Computed properties of Ti2ZnAl (P4/mmm)

The starting structure is a calculated one from the Open Quantum Materials Database.

r2SCAN: meta-GGA DFT (our DFT code), gave the structure
HSE06: hybrid DFT (our DFT code), relaxed for itself

Computing times, on virtual CPUs of a shared AMD EPYC server
Method | k-points | One run
r2SCAN (our DFT code) | 14×14×5 | 30 s on 1 CPU
r2SCAN+SOC (our DFT code) | 14×14×5 | 55 s on 1 CPU
rMS-RPBEl (VASP) | 14×14×5 | not given
HSE06 (our DFT code) | 11×11×4 | 51 s on 2 CPUs
PBEsol+DMFT (w2dynamics) | 20×20×8 | not given
One run is the wall time to compute the 4-atom cell from scratch, at fixed geometry with those k-points, plus any analysis of its bands, orbitals and charges, which differs between methods. DMFT's k-points and times are for primitive cells, which can have fewer atoms, and one run covers its bands and all the iterations of its loop.

The plasma energy is the unscreened one, from the bands' slopes on the Fermi surface, which was sampled on a fine grid of its own, and not on the k-mesh. It is not the plasmon's energy, which is shifted by transitions between bands. Among metals that have been measured, Drude fits to optical data mostly come within 10% of such values for simple and noble metals. They are up to about 40% lower for transition metals and their compounds, and lower still for strongly correlated ones. The mean over directions is a root mean square. The resistivity is only the part that phonons cause in a perfect, ordered crystal, by the Boltzmann equation with harmonic phonons and no thermal expansion. In tests, half of 74 compounds measured 1.1 to 2 times r2SCAN's value, or 1.2 to 2.1 times PBEsol's, in part from their defects. A quarter measured more, carbides often several times as much, and a few about a third less than was computed. The mean over directions is the inverse of the mean conductivity, and is near a polycrystal's value. HSE06 tends to make a metal's bands too wide and its moments too large, so a GGA is often nearer to measurement.

Tetragonal, P4/mmm (No. 123), with a = 2.795 Å, c = 7.984 Å
Al 1d (1/2, 1/2, 1/2)
Ti 2g (0, 0, 0.247)
Zn 1c (1/2, 1/2, 0)

Formation energy (eV/atom): r2SCAN gives −0.341, HSE06 gives −0.304
Volume per atom (Å³): r2SCAN gives 15.59, HSE06 gives 15.69
Resistivity from phonons at 300 K (mean over directions), in μΩ cm: r2SCAN gives 27.3
Drude plasma energy (mean over directions), in eV: r2SCAN gives 4.14

It has no band gap in r2SCAN, and the states at the Fermi level are mainly Ti d. It has none in HSE06 either. Dynamical mean-field theory (PBEsol+DMFT in w2dynamics; U = 3.7 eV and J = 0.57 eV on Ti d) describes the paramagnet at 600 K. Such results depend on U and J. The paramagnet is a Fermi liquid. It has a mass enhancement of 1.4 and no large unscreened d moment.

At 0 K, r2SCAN finds no imaginary vibration in a supercell of 200 atoms.